Relaxed structures: CsAl3

In CsAl3, one Al atom in 18 (4-fold site) was replaced by Cd, Sn or Pb. All runs used one cell of 24 atoms, in which the atoms and the lattice relaxed.

CsAl3 (F222), relaxed in r2SCAN (VASP):
{"group": "F222", "cell": {"a": 9.234, "b": 9.237, "c": 15.765}, "sites": [["Al", "4b", 0, 0, 0.5], ["Al", "16k", 0.1082, 0.1081, 0.221], ["Al", "16k", 0.1526, 0.1525, 0.3862], ["Cs", "4a", 0, 0, 0], ["Cs", "8h", 0.25, 0.25, 0.6273]]}

CsAl3 (F222), relaxed in PBE (VASP):
{"group": "F222", "cell": {"a": 9.259, "b": 9.26, "c": 15.823}, "sites": [["Al", "4b", 0, 0, 0.5], ["Al", "16k", 0.1075, 0.1077, 0.7796], ["Al", "16k", 0.1517, 0.1517, 0.614], ["Cs", "4a", 0, 0, 0], ["Cs", "8h", 0.25, 0.25, 0.1271]]}

Cd substituting for Al (4-fold site) in CsAl3 (F222), 1 in 18, relaxed in r2SCAN (VASP):
{"group": "C222", "cell": {"a": 9.206, "b": 16.026, "c": 9.209}, "sites": [["Al", "2d", 0, 0, 0.5], ["Al", "8l", 0.1087, 0.2208, 0.1106], ["Al", "8l", 0.1089, 0.2798, 0.3928], ["Al", "8l", 0.1509, 0.1165, 0.3502], ["Al", "8l", 0.1512, 0.3837, 0.1524], ["Cd", "2b", 0, 0.5, 0], ["Cs", "2a", 0, 0, 0], ["Cs", "2c", 0, 0.5, 0.5], ["Cs", "8l", 0.2493, 0.3719, 0.7513]]}

Cd substituting for Al (4-fold site) in CsAl3 (F222), 1 in 18, relaxed in PBE (VASP):
{"group": "C222", "cell": {"a": 9.235, "b": 16.112, "c": 9.238}, "sites": [["Al", "2d", 0, 0, 0.5], ["Al", "8l", 0.1079, 0.2206, 0.1098], ["Al", "8l", 0.1081, 0.28, 0.3936], ["Al", "8l", 0.15, 0.1165, 0.3511], ["Al", "8l", 0.1509, 0.3836, 0.1521], ["Cd", "2b", 0, 0.5, 0], ["Cs", "2a", 0, 0, 0], ["Cs", "2c", 0, 0.5, 0.5], ["Cs", "8l", 0.2496, 0.3719, 0.7509]]}

Sn substituting for Al (4-fold site) in CsAl3 (F222), 1 in 18, relaxed in r2SCAN (VASP):
{"group": "C222", "cell": {"a": 9.289, "b": 15.82, "c": 9.236}, "sites": [["Al", "2d", 0, 0, 0.5], ["Al", "8l", 0.1073, 0.2193, 0.1077], ["Al", "8l", 0.1086, 0.2791, 0.3922], ["Al", "8l", 0.1499, 0.1139, 0.3493], ["Al", "8l", 0.1556, 0.3819, 0.1556], ["Cs", "2a", 0, 0, 0], ["Cs", "2c", 0, 0.5, 0.5], ["Cs", "8l", 0.2485, 0.1274, 0.7481], ["Sn", "2b", 0, 0.5, 0]]}

Sn substituting for Al (4-fold site) in CsAl3 (F222), 1 in 18, relaxed in PBE (VASP):
{"group": "C222", "cell": {"a": 9.327, "b": 15.897, "c": 9.266}, "sites": [["Al", "2d", 0, 0, 0.5], ["Al", "8l", 0.1064, 0.2191, 0.107], ["Al", "8l", 0.1078, 0.2793, 0.3933], ["Al", "8l", 0.1491, 0.1139, 0.3501], ["Al", "8l", 0.1556, 0.3818, 0.1554], ["Cs", "2a", 0, 0, 0], ["Cs", "2c", 0, 0.5, 0.5], ["Cs", "8l", 0.2481, 0.1271, 0.7478], ["Sn", "2b", 0, 0.5, 0]]}

Pb substituting for Al (4-fold site) in CsAl3 (F222), 1 in 18, relaxed in r2SCAN (VASP):
{"group": "C222", "cell": {"a": 9.307, "b": 15.894, "c": 9.258}, "sites": [["Al", "2d", 0, 0, 0.5], ["Al", "8l", 0.1069, 0.2196, 0.1083], ["Al", "8l", 0.1087, 0.2789, 0.3932], ["Al", "8l", 0.1487, 0.1143, 0.3506], ["Al", "8l", 0.1577, 0.3806, 0.1577], ["Cs", "2a", 0, 0, 0], ["Cs", "2c", 0, 0.5, 0.5], ["Cs", "8l", 0.2489, 0.1275, 0.7486], ["Pb", "2b", 0, 0.5, 0]]}

Pb substituting for Al (4-fold site) in CsAl3 (F222), 1 in 18, relaxed in PBE (VASP):
{"group": "C222", "cell": {"a": 9.335, "b": 16.005, "c": 9.299}, "sites": [["Al", "2d", 0, 0, 0.5], ["Al", "8l", 0.1059, 0.2197, 0.1077], ["Al", "8l", 0.1079, 0.2789, 0.3945], ["Al", "8l", 0.1478, 0.1145, 0.3519], ["Al", "8l", 0.1579, 0.3803, 0.1579], ["Cs", "2a", 0, 0, 0], ["Cs", "2c", 0, 0.5, 0.5], ["Cs", "8l", 0.2482, 0.1276, 0.7481], ["Pb", "2b", 0, 0.5, 0]]}
